Relaxed structures: WTiSi3C5

In WTiSi3C5, every W atom was replaced by Cr or Mo. Each began in the structure of WTiSi3C5, and the atoms and the lattice relaxed within its symmetry.

WTiSi3C5 (P3m1), relaxed in optB88-vdW (VASP):
{"group": "P3m1", "cell": {"a": 3.14, "c": 13.563}, "sites": [["C", "1a", 0, 0, 0.5363], ["C", "1a", 0, 0, 0.9388], ["C", "1b", "1/3", "2/3", 0.1647], ["C", "1b", "1/3", "2/3", 0.754], ["C", "1c", "2/3", "1/3", 0.351], ["Si", "1a", 0, 0, 0.3966], ["Si", "1a", 0, 0, 0.794], ["Si", "1c", "2/3", "1/3", 0.2095], ["Ti", "1b", "1/3", "2/3", 0.597], ["W", "1b", "1/3", "2/3", 0.0082]]}

WTiSi3C5 (P3m1), relaxed in OFR2 (VASP):
{"group": "P3m1", "cell": {"a": 3.13, "c": 13.497}, "sites": [["C", "1a", 0, 0, 0.5368], ["C", "1a", 0, 0, 0.9391], ["C", "1b", "1/3", "2/3", 0.1642], ["C", "1b", "1/3", "2/3", 0.7536], ["C", "1c", "2/3", "1/3", 0.3511], ["Si", "1a", 0, 0, 0.3968], ["Si", "1a", 0, 0, 0.7939], ["Si", "1c", "2/3", "1/3", 0.2094], ["Ti", "1b", "1/3", "2/3", 0.5968], ["W", "1b", "1/3", "2/3", 0.0083]]}

WTiSi3C5 (P3m1), relaxed in LAK (VASP):
{"group": "P3m1", "cell": {"a": 3.146, "c": 13.541}, "sites": [["C", "1a", 0, 0, 0.5354], ["C", "1a", 0, 0, 0.9394], ["C", "1b", "1/3", "2/3", 0.1651], ["C", "1b", "1/3", "2/3", 0.7553], ["C", "1c", "2/3", "1/3", 0.3504], ["Si", "1a", 0, 0, 0.3957], ["Si", "1a", 0, 0, 0.7952], ["Si", "1c", "2/3", "1/3", 0.2087], ["Ti", "1b", "1/3", "2/3", 0.5969], ["W", "1b", "1/3", "2/3", 0.0079]]}

CrTiSi3C5 (P3m1), spin-polarized, relaxed in optB88-vdW (VASP):
{"group": "P3m1", "cell": {"a": 3.149, "c": 13.087}, "sites": [["C", "1a", 0, 0, 0.5378], ["C", "1a", 0, 0, 0.9508], ["C", "1b", "1/3", "2/3", 0.1556], ["C", "1b", "1/3", "2/3", 0.7613], ["C", "1c", "2/3", "1/3", 0.3461], ["Cr", "1b", "1/3", "2/3", 0.0021], ["Si", "1a", 0, 0, 0.3926], ["Si", "1a", 0, 0, 0.8048], ["Si", "1c", "2/3", "1/3", 0.1984], ["Ti", "1b", "1/3", "2/3", 0.6006]]}

CrTiSi3C5 (P3m1), spin-polarized, relaxed in OFR2 (VASP):
{"group": "P3m1", "cell": {"a": 3.141, "c": 13.018}, "sites": [["C", "1a", 0, 0, 0.5384], ["C", "1a", 0, 0, 0.9511], ["C", "1b", "1/3", "2/3", 0.1551], ["C", "1b", "1/3", "2/3", 0.7608], ["C", "1c", "2/3", "1/3", 0.3462], ["Cr", "1b", "1/3", "2/3", 0.0019], ["Si", "1a", 0, 0, 0.3928], ["Si", "1a", 0, 0, 0.8049], ["Si", "1c", "2/3", "1/3", 0.1983], ["Ti", "1b", "1/3", "2/3", 0.6005]]}

CrTiSi3C5 (P3m1), spin-polarized, relaxed in LAK (VASP):
{"group": "P3m1", "cell": {"a": 3.158, "c": 13.125}, "sites": [["C", "1a", 0, 0, 0.537], ["C", "1a", 0, 0, 0.949], ["C", "1b", "1/3", "2/3", 0.1572], ["C", "1b", "1/3", "2/3", 0.7609], ["C", "1c", "2/3", "1/3", 0.3468], ["Cr", "1b", "1/3", "2/3", 0.0021], ["Si", "1a", 0, 0, 0.3928], ["Si", "1a", 0, 0, 0.8046], ["Si", "1c", "2/3", "1/3", 0.1999], ["Ti", "1b", "1/3", "2/3", 0.5996]]}

MoTiSi3C5 (P3m1), relaxed in optB88-vdW (VASP):
{"group": "P3m1", "cell": {"a": 3.143, "c": 13.504}, "sites": [["C", "1a", 0, 0, 0.5366], ["C", "1a", 0, 0, 0.9392], ["C", "1b", "1/3", "2/3", 0.164], ["C", "1b", "1/3", "2/3", 0.7549], ["C", "1c", "2/3", "1/3", 0.3507], ["Mo", "1b", "1/3", "2/3", 0.007], ["Si", "1a", 0, 0, 0.3962], ["Si", "1a", 0, 0, 0.7956], ["Si", "1c", "2/3", "1/3", 0.2083], ["Ti", "1b", "1/3", "2/3", 0.5976]]}

MoTiSi3C5 (P3m1), relaxed in OFR2 (VASP):
{"group": "P3m1", "cell": {"a": 3.134, "c": 13.439}, "sites": [["C", "1a", 0, 0, 0.5372], ["C", "1a", 0, 0, 0.9395], ["C", "1b", "1/3", "2/3", 0.1635], ["C", "1b", "1/3", "2/3", 0.7544], ["C", "1c", "2/3", "1/3", 0.3508], ["Mo", "1b", "1/3", "2/3", 0.007], ["Si", "1a", 0, 0, 0.3965], ["Si", "1a", 0, 0, 0.7955], ["Si", "1c", "2/3", "1/3", 0.2082], ["Ti", "1b", "1/3", "2/3", 0.5974]]}

MoTiSi3C5 (P3m1), relaxed in LAK (VASP):
{"group": "P3m1", "cell": {"a": 3.153, "c": 13.494}, "sites": [["C", "1a", 0, 0, 0.5359], ["C", "1a", 0, 0, 0.9392], ["C", "1b", "1/3", "2/3", 0.1648], ["C", "1b", "1/3", "2/3", 0.7558], ["C", "1c", "2/3", "1/3", 0.3506], ["Mo", "1b", "1/3", "2/3", 0.0062], ["Si", "1a", 0, 0, 0.3957], ["Si", "1a", 0, 0, 0.7964], ["Si", "1c", "2/3", "1/3", 0.2081], ["Ti", "1b", "1/3", "2/3", 0.5973]]}
